Magnetic moments of Y4Fe9Ge5 (R3m)

The starting structure is that of Y4Rh9Si5 (R-3m), with Rh replaced by Fe, and Si replaced by Ge.

Method
VASP relaxed the atoms and the lattice in PBE, with PBE PAW potentials (Fe_pv, Ge_d, Y_sv), a 520 eV cutoff, Gaussian smearing of 0.1 eV and 6×6×6 k-points along the computed cell's own vectors. The spins are collinear and spin–orbit coupling is left out, so no moment has an orbital part. An atom's moment is the part within a sphere round it, so the atoms' moments needn't add up to the cell's. In a test, such moments on V to Ni lay typically 0.2 to 0.4 μB from measured ordered moments. In a test, a search of spin orders like the one below ended with antiparallel spins for three in four known antiferromagnets, and with parallel ones for seven in eight ferromagnets.

Computing times, on virtual CPUs of a shared Intel Xeon server
Method | k-points | Work | Runs | Total CPU time
PBE (VASP) | 6×6×6 | 1 cell of 18 atoms, relaxed | 8 | 23 h
A total includes any relaxation, mostly from another method's geometry, and further runs for band edges, spin states, other properties or references, whose cells and meshes can differ.

The relaxed crystal lies within 0.1 Å of the higher symmetry R-3m. In a test of crystals so near a higher symmetry, about one in twenty had stopped over 1 meV per atom short of its minimum. The PBE formation energy is against the pure elements, each relaxed by the same method, and has no fitted corrections. In a test on known compounds, such values lay typically 0.05 eV per atom from measured enthalpies, and over 0.18 in one case of ten. It doesn't show whether the crystal is stable against other compounds.

Results
Net spin moment of the 18-atom cell: PBE gives 4.66 μB
Formation energy: PBE gives −0.350 eV/atom
Volume: PBE gives 15.61 Å³ per atom

In PBE the state given has antiparallel spins that don't cancel, and no gap or one of under 0.1 eV. Its spins started with sizes of 3 μB on Fe. The crystal was first relaxed from a start with parallel spins, and two other patterns of signs were then tried at that geometry. The lower lay 5 meV per atom of Fe below the first state, so it was relaxed in its turn and is the one given. The first had parallel spins, with a net moment of 13.24 μB for this cell. So small a difference leaves the true order open. The relaxation kept the symmetry of the atoms and their starting spins. Any distortions of under 0.02 Å were then averaged out. The crystal started in the space group R-3m and ended in R3m. That change may belong to this one state at 0 K, and need not be seen in a sample.

Structure
The crystal is trigonal, R3m (No. 160, hexagonal axes), with a = 5.220 Å, c = 35.724 Å. These and the sites are of the conventional cell, and the computed one has 18 atoms.

Element | Site | Position | Spin moment in PBE (μB)
Fe | 9b | 0.5036, 0.0072, 0.1091 | 1.88
Fe | 9b | 0.1626, 0.3251, 0.2244 | −1.87
Fe | 9b | 0.1664, 0.3329, 0.3333 | 1.78
Ge | 3a | 0, 0, 0.2791 | 0.01
Ge | 3a | 0, 0, 0.5002 | 0.01
Ge | 3a | 0, 0, 0.3880 | −0.09
Ge | 3a | 0, 0, 0.7210 | −0.09
Ge | 3a | 0, 0, 0.6121 | 0.00
Y | 3a | 0, 0, 0.9488 | −0.01
Y | 3a | 0, 0, 0.8517 | 0.16
Y | 3a | 0, 0, 0.1483 | −0.16
Y | 3a | 0, 0, 0.0505 | −0.31